ZrTi2Se6 (P-31m)

ZrTi2Se6 was modelled from ZrSn2Se6 (P-31m; itself made from SnSe2 by substitution) by replacing Sn by Ti.

How was it computed?
Structure relaxed by r2SCAN+D3(BJ) in the program VASP. Also run on that structure: LDA (GPAW). Relaxed separately: rev-vdW-DF2 (VASP).

Computing times, on virtual CPUs of a shared Intel Xeon server
Method | k-points | One run
r2SCAN+D3(BJ) (VASP) | 5×5×5 | not given
r2SCAN+D3(BJ) (GPAW) | 5×5×5 | 2.5 min on 4 CPUs
rev-vdW-DF2 (VASP) | 5×5×5 | not given
LDA (GPAW) | 5×5×5 | 93 s on 2 CPUs
MS-PBEl (VASP) | 5×5×5 | not given
HSE06+D3(BJ) (VASP) | 6×6×6 | not given
One run is the wall time to compute the 9-atom cell from scratch, at fixed geometry with those k-points, plus any analysis of its bands, orbitals and charges, which differs between methods. HSE06+D3(BJ) (VASP) takes its exact exchange from every second k-point along each axis.

The density of states is a broadened average over interpolated bands, and can be 20% or more from the value at the Fermi level itself.

What does the calculation predict?
Method | Formation energy (eV/atom) | Volume per atom (Å³) | Density of states at E_F (states/eV per atom)
r2SCAN+D3(BJ) | −1.381 | 23.13 | 0.14
rev-vdW-DF2 | −1.209 | 22.67 | 0.27
LDA | n/a | n/a | 0.28

It has no band gap in r2SCAN+D3(BJ), and the states at the Fermi level are mainly Ti d and Se p.

Where are the atoms?
Trigonal, P-31m (No. 162), with a = 6.288 Å, c = 6.081 Å
Se 6k (0, 0.3463, 0.252)
Zr 1a (0, 0, 0)
Ti 2c (1/3, 2/3, 0)